Computed properties of GaAl4N2Sb3 (R3m)

GaAl4N2Sb3 was built from GaAl4N2As3 (R3m; itself made from AlAs by substitution) by replacing As by Sb.

How was it computed?
The geometry is from r2SCAN (VASP, 520 eV cutoff) under symmetry constraints. Values from PBEsol (VASP) and the machine-learned potential PET-OMat-S follow a separate relaxation.

Computing times, on virtual CPUs of a shared Intel Xeon server
Method | k-points | One run
r2SCAN (VASP) | 10×10×10 | 4.2 min on 6 CPUs
PBEsol (VASP) | 10×10×10 | 4.2 min on 2 CPUs
rSCAN (VASP) | 10×10×10 | 9.7 min on 4 CPUs
mBEEF (VASP) | 10×10×10 | 6.7 min on 4 CPUs
HSE06 (VASP) | 6×6×6 | 54 min on 16 CPUs
PET-OMat-S | n/a | under 1 s on 1 CPU
One run is the wall time to compute the 10-atom cell from scratch, at fixed geometry with those k-points, plus any analysis of its bands, orbitals and charges, which differs between methods.

A machine-learned potential finds that this structure, once disturbed, distorts and gains at least 229 meV per atom. The density of states is a broadened average over interpolated bands, and can be 20% or more from the value at the Fermi level itself.

Where are the atoms?
The crystal is trigonal (R3m). Its primitive cell in POSCAR format:
GaAl4N2Sb3
1.0
3.8874 0 0
-1.9437 -3.3666 0
0 2.2444 -16.2875
N Al Ga Sb
2 4 1 3
Direct
0.7605 0.521 0.2815
0.142 0.284 0.426
0.005 0.0101 0.0151
0.7981 0.5963 0.3944
0.1799 0.3597 0.5396
0.593 0.186 0.7791
0.4179 0.8359 0.2538
0.3631 0.7263 0.0894
0.5394 0.0787 0.6181
0.951 0.902 0.853

What does the calculation predict?
Property | r2SCAN | PBEsol | PET-OMat-S
Formation energy (eV/atom) | −0.042 | 0.030 | 0.018
Volume per atom (Å³) | 21.32 | 20.97 | 21.20
Density of states at E_F (states/eV per atom) | 0.16 | 0.24 | n/a

It has no band gap in r2SCAN.

What is known of its stability?
At 0 K, PET-OMat-S finds it unstable against strain.